Relaxed structures: Ga2SeS

A uniaxial stress strained Ga2SeS along [11-20]. Positive strain is tensile. The atoms and the rest of the lattice relaxed, so that the only stress is the imposed one.

Ga2SeS (P3m1), -1% uniaxial strain along [11-20], relaxed in PBE+D3(BJ) (GPAW):
{"group": "Cm", "cell": {"a": 6.415, "b": 3.657, "c": 31.336, "beta": 90.0}, "sites": [["Ga", "2a", 0.1681, 0.5, 0.5413], ["Ga", "2a", 0.1685, 0.5, 0.9626], ["Ga", "2a", 0.1685, 0.5, 0.0407], ["Ga", "2a", 0.1686, 0.5, 0.463], ["Ga", "2a", 0.4993, 0.5, 0.7052], ["Ga", "2a", 0.4996, 0.5, 0.2127], ["Ga", "2a", 0.4996, 0.5, 0.2911], ["Ga", "2a", 0.4999, 0.5, 0.7835], ["S", "2a", 0.0003, 0, 0.5752], ["S", "2a", 0.3314, 0, 0.6713], ["S", "2a", 0.3317, 0, 0.1787], ["S", "2a", 0.3317, 0, 0.325], ["Se", "2a", 0.0003, 0, 0.9233], ["Se", "2a", 0.0003, 0, 0.0799], ["Se", "2a", 0.0005, 0, 0.4238], ["Se", "2a", 0.3317, 0, 0.8228]]}

Ga2SeS (P3m1), +1% uniaxial strain along [11-20], relaxed in PBE+D3(BJ) (GPAW):
{"group": "Cm", "cell": {"a": 6.384, "b": 3.731, "c": 31.181, "beta": 90.0}, "sites": [["Ga", "2a", 0.3348, 0, 0.5415], ["Ga", "2a", 0.3351, 0, 0.9624], ["Ga", "2a", 0.3351, 0, 0.0409], ["Ga", "2a", 0.3353, 0, 0.4628], ["Ga", "2a", 0.4993, 0.5, 0.705], ["Ga", "2a", 0.4996, 0.5, 0.2125], ["Ga", "2a", 0.4996, 0.5, 0.2913], ["Ga", "2a", 0.4999, 0.5, 0.7837], ["S", "2a", 0.0003, 0, 0.5751], ["S", "2a", 0.1648, 0.5, 0.6714], ["S", "2a", 0.165, 0.5, 0.1788], ["S", "2a", 0.1651, 0.5, 0.3249], ["Se", "2a", 0.0003, 0, 0.9233], ["Se", "2a", 0.0003, 0, 0.0799], ["Se", "2a", 0.0005, 0, 0.4238], ["Se", "2a", 0.165, 0.5, 0.8227]]}

Ga2SeS (P3m1), +2% uniaxial strain along [11-20], relaxed in PBE+D3(BJ) (GPAW):
{"group": "Cm", "cell": {"a": 6.369, "b": 3.768, "c": 31.097, "beta": 90.0}, "sites": [["Ga", "2a", 0.3361, 0, 0.4584], ["Ga", "2a", 0.3369, 0, 0.0377], ["Ga", "2a", 0.3369, 0, 0.959], ["Ga", "2a", 0.3372, 0, 0.5373], ["Ga", "2a", 0.4986, 0.5, 0.2952], ["Ga", "2a", 0.4991, 0.5, 0.7876], ["Ga", "2a", 0.4991, 0.5, 0.7086], ["Ga", "2a", 0.4998, 0.5, 0.2163], ["S", "2a", 0.0006, 0, 0.4249], ["S", "2a", 0.1629, 0.5, 0.3286], ["S", "2a", 0.1634, 0.5, 0.8211], ["S", "2a", 0.1634, 0.5, 0.6751], ["Se", "2a", 0.0007, 0, 0.0766], ["Se", "2a", 0.0007, 0, 0.9201], ["Se", "2a", 0.001, 0, 0.5761], ["Se", "2a", 0.1634, 0.5, 0.1773]]}

Ga2SeS (P3m1), +2% uniaxial strain along [11-20], other dimensions held, relaxed in PBE+D3(BJ) (GPAW):
{"group": "Cm", "cell": {"a": 6.399, "b": 3.768, "c": 31.264, "beta": 90.0}, "sites": [["Ga", "2a", 0.3355, 0, 0.4586], ["Ga", "2a", 0.3361, 0, 0.0376], ["Ga", "2a", 0.3361, 0, 0.9592], ["Ga", "2a", 0.3364, 0, 0.5371], ["Ga", "2a", 0.4989, 0.5, 0.2949], ["Ga", "2a", 0.4994, 0.5, 0.7875], ["Ga", "2a", 0.4994, 0.5, 0.7088], ["Ga", "2a", 0.4999, 0.5, 0.2164], ["S", "2a", 0.0004, 0, 0.4254], ["S", "2a", 0.1638, 0.5, 0.3281], ["S", "2a", 0.1642, 0.5, 0.8207], ["S", "2a", 0.1642, 0.5, 0.6756], ["Se", "2a", 0.0005, 0, 0.9206], ["Se", "2a", 0.0005, 0, 0.0762], ["Se", "2a", 0.0008, 0, 0.5757], ["Se", "2a", 0.1642, 0.5, 0.1777]]}
